Computed properties of AlGaTeSe (P3m1)

This crystal was modelled from Ga2TeSe (P-6m2; itself made from GaSe by substitution) by replacing 50% of the Ga by Al in an ordered pattern.

Method
The geometry is from PBE+D3(BJ) (our DFT code, 420 eV cutoff) under symmetry constraints. Single-point runs followed with G0W0@PBE (VASP). Values from the machine-learned potential PET-OMat-S+D3(BJ) follow a separate relaxation.

Computing times, on virtual CPUs of a shared Intel Xeon (Granite Rapids) server
Method | k-points | One run
PBE+D3(BJ) (our DFT code) | 7×7×2 | 61 s on 1 CPU
r2SCAN+D4 (our DFT code) | 7×7×2 | 46 s on 1 CPU
B3PW91 (PySCF) | 4×4×1 | not given
G0W0@PBE (VASP) | 3×3×1 | not given
PET-OMat-S+D3(BJ) | n/a | under 1 s on 1 CPU
One run is the wall time to compute the 8-atom cell from scratch, at fixed geometry with those k-points, plus any analysis of its bands, orbitals and charges, which differs between methods.

The G0W0@PBE k-mesh misses a band edge, which was reached by a step of 0.24 eV along the PBE+D3(BJ) bands. Spin-orbit coupling is left out of the properties listed below, though the crystal holds Te.

Properties
Band gap (eV): PBE+D3(BJ) gives 0.69, G0W0@PBE gives 1.39
Formation energy (eV/atom): PBE+D3(BJ) gives −0.432, PET-OMat-S+D3(BJ) gives −0.433
Volume per atom (Å³): PBE+D3(BJ) gives 27.30, PET-OMat-S+D3(BJ) gives 27.28
Bulk modulus (GPa): PBE+D3(BJ) gives 29, PET-OMat-S+D3(BJ) gives 28

In PBE+D3(BJ) the gap is direct; the valence edge is mainly Se p and Te p. r2SCAN+D4 in our DFT code disagrees on the formation energy, giving −0.569 eV/atom. The hybrid B3PW91 in the program PySCF disagrees on the band gap, giving 1.76 eV.

Stability
At 0 K, PBE+D3(BJ) finds no imaginary vibration at the zone centre. Its PBE+D3(BJ) energy of mixing from Ga2TeSe and Al2TeSe in the P-6m2 structure is −9 meV/atom.

Structure
Trigonal, P3m1 (No. 156), with a = 3.916 Å, c = 16.440 Å
Al 1a (0, 0, 0.9232), 1b (1/3, 2/3, 0.4247)
Ga 1b (1/3, 2/3, 0.5751), 1a (0, 0, 0.0745)
Se 1b (1/3, 2/3, 0.8585), 1b (1/3, 2/3, 0.1431)
Te 1a (0, 0, 0.3429), 1a (0, 0, 0.6580)